Relaxed structures: Al3As2Sb

Shear strain was applied to Al3As2Sb between [100] and [001]. The strain is the decrease of the right angle between them, in hundredths of a radian. Indices refer to the conventional cell of the ordered crystal (Imm2). On the cubic axes of the simpler crystal in which As and Sb aren't told apart, [001] is of the type <100> and [100] is of the type <110>. Only the atoms relaxed in the strained cells.

Al3As2Sb (Imm2), +1.12% shear strain between [100] and [001], relaxed in PBE (VASP):
{"group": "Cm", "cell": {"a": 7.182, "b": 12.506, "c": 4.173, "beta": 124.89}, "sites": [["Al", "2a", 0.4749, 0.5, 0.976], ["Al", "4b", 0.0123, 0.3241, 0.0134], ["As", "4b", 0.2492, 0.3314, 0.7484], ["Sb", "2a", 0.252, 0, 0.7504]]}

Al3As2Sb (Imm2), +2.25% shear strain between [100] and [001], relaxed in PBE (VASP):
{"group": "Cm", "cell": {"a": 7.144, "b": 12.506, "c": 4.174, "beta": 124.46}, "sites": [["Al", "2a", 0.0252, 0, 0.0229], ["Al", "4b", 0.4877, 0.1759, 0.9855], ["As", "4b", 0.2507, 0.1686, 0.2525], ["Sb", "2a", 0.248, 0.5, 0.2511]]}

Al3As2Sb (Imm2), +3.38% shear strain between [100] and [001], relaxed in PBE (VASP):
{"group": "Cm", "cell": {"a": 7.105, "b": 12.506, "c": 4.174, "beta": 124.03}, "sites": [["Al", "2a", 0.0252, 0, 0.0218], ["Al", "4b", 0.4878, 0.1758, 0.9845], ["As", "4b", 0.2507, 0.1686, 0.2533], ["Sb", "2a", 0.2479, 0.5, 0.2526]]}
